Computed properties of GeY2Sb2Te7 (P3m1)

This crystal was derived from GeBi2Sb2Te7 (P3m1; itself made from GeSb4Te7 by substitution) by replacing Bi by Y.

How was it computed?
The geometry is from rev-vdW-DF2 (VASP, 500 eV cutoff) under symmetry constraints. Single-point runs followed with the hybrid HSE06@PBE (GPAW) and GLLB-SC (GPAW).

Computing times, on virtual CPUs of a shared server
Method | k-points | One run
rev-vdW-DF2 (VASP) | 8×8×1 | not given
GLLB-SC (GPAW) | 8×8×1 | 2.3 min on 2 CPUs
HSE06@PBE (GPAW) | 5×5×1 | 2.8 min on 4 CPUs
One run is the wall time to compute the 12-atom cell from scratch, at fixed geometry with those k-points, plus any analysis of its bands, orbitals and charges, which differs between methods.

The HSE06@PBE k-mesh misses a band edge, which was reached by a step of 0.23 eV along the rev-vdW-DF2 bands. Spin-orbit coupling is left out of the properties listed below, though the crystal holds Te. In rev-vdW-DF2, the conduction edge lies off the points of symmetry and was only roughly located, which at times puts the electron mass 10% or more off.

Where are the atoms?
The crystal is trigonal (P3m1). Its primitive cell in extended XYZ format, in Å:
12
Lattice="2.1492 3.7224 0 -4.2983 0 0 0 0 24.0059" pbc="T T T"
Ge 0 0 11.917
Sb -2.149 1.241 21.945
Sb 0 2.482 8.228
Te 0 2.482 20.278
Te -2.149 1.241 3.706
Te 0 0 17.424
Te -2.149 1.241 10.344
Te 0 2.482 13.795
Te 0 0 0.094
Te 0 0 6.552
Y 0 2.482 2.015
Y -2.149 1.241 15.736

Y has 6 Te at 3.00 to 3.15 Å; Ge has 6 Te at 2.94 to 3.11 Å; Sb has 6 Te at 2.99 to 3.29 Å.

What does the calculation predict?
Property | Method and value
Band gap (eV) | rev-vdW-DF2 gives 0.53, HSE06@PBE gives 0.77, GLLB-SC gives 0.92
Formation energy (eV/atom) | rev-vdW-DF2 gives −0.652
Volume per atom (Å³) | rev-vdW-DF2 gives 32.01
Harmonic-mean electron mass (m_e) | rev-vdW-DF2 gives 0.406
Harmonic-mean hole mass (m_e) | rev-vdW-DF2 gives 0.37, GLLB-SC gives 0.31

In rev-vdW-DF2 the gap is indirect; the valence edge is mainly Te p; the conduction edge is mainly Sb p and Te p.